Relaxed structures: Cu3NbS4

In Cu3NbS4, a fraction x of the S atoms was replaced by Se. Every composition used one cell of 8 atoms with 4 of these sites, and the atoms and the lattice relaxed.

Cu3NbS4 (P-43m), relaxed in r2SCAN+D3(BJ)-ATM (our DFT code):
{"group": "P-43m", "cell": {"a": 5.445}, "sites": [["Cu", "3d", 0, 0, 0.5], ["Nb", "1a", 0, 0, 0], ["S", "4e", 0.2451, 0.2451, 0.2451]]}

Cu3NbSe2S2 (Cmm2), relaxed in PBE (our DFT code):
{"group": "Cmm2", "cell": {"a": 7.823, "b": 8.102, "c": 5.627}, "sites": [["Cu", "2a", 0, 0, 0.5062], ["Cu", "4c", 0.25, 0.25, 0.988], ["Nb", "2a", 0, 0, 0.0011], ["S", "4e", 0, 0.2325, 0.7593], ["Se", "4d", 0.242, 0.5, 0.2491]]}

Cu3NbSe2S2 (Cmm2), relaxed in PBEsol (GPAW):
{"group": "Cmm2", "cell": {"a": 7.666, "b": 7.925, "c": 5.507}, "sites": [["Cu", "2a", 0, 0, 0.5057], ["Cu", "4c", 0.25, 0.25, 0.9885], ["Nb", "2a", 0, 0, 0.0012], ["S", "4e", 0, 0.2361, 0.7554], ["Se", "4d", 0.2383, 0.5, 0.2526]]}

Cu3NbSe2S2 (Cmm2), relaxed in r2SCAN+D3(BJ)-ATM (our DFT code):
{"group": "Cmm2", "cell": {"a": 7.714, "b": 7.938, "c": 5.526}, "sites": [["Cu", "2a", 0, 0, 0.5059], ["Cu", "4c", 0.25, 0.25, 0.9876], ["Nb", "2a", 0, 0, 0.0015], ["S", "4e", 0, 0.2364, 0.7561], ["Se", "4d", 0.2396, 0.5, 0.2526]]}

Cu3NbSe3S (R3m), relaxed in PBE (our DFT code):
{"group": "R3m", "cell": {"a": 7.955, "c": 10.005}, "sites": [["Cu", "9b", 0.1697, 0.3395, 0.8361], ["Nb", "3a", 0, 0, 0.9995], ["S", "3a", 0, 0, 0.2319], ["Se", "9b", 0.0042, 0.5021, 0.2534]]}

Cu3NbSe4 (P-43m), relaxed in PBE (our DFT code):
{"group": "P-43m", "cell": {"a": 5.722}, "sites": [["Cu", "3d", 0, 0, 0.5], ["Nb", "1a", 0, 0, 0], ["Se", "4e", 0.2482, 0.2482, 0.2482]]}

Cu3NbSe4 (P-43m), relaxed in r2SCAN+D3(BJ)-ATM (our DFT code):
{"group": "P-43m", "cell": {"a": 5.618}, "sites": [["Cu", "3d", 0, 0, 0.5], ["Nb", "1a", 0, 0, 0], ["Se", "4e", 0.2515, 0.2515, 0.2515]]}
